Relaxed structures: TiH2

In TiH2, a fraction x of the H atoms was replaced by F. Every composition used one cell of 12 atoms with 8 of these sites, and the atoms and the lattice relaxed.

Ti4H3F5 (P-43m), unstable to distortion according to a learned potential, relaxed in LDA (GPAW):
{"group": "P-43m", "cell": {"a": 4.79}, "sites": [["F", "1a", 0, 0, 0], ["F", "1b", 0.5, 0.5, 0.5], ["F", "3d", 0, 0, 0.5], ["H", "3c", 0, 0.5, 0.5], ["Ti", "4e", 0.2637, 0.2637, 0.7363]]}
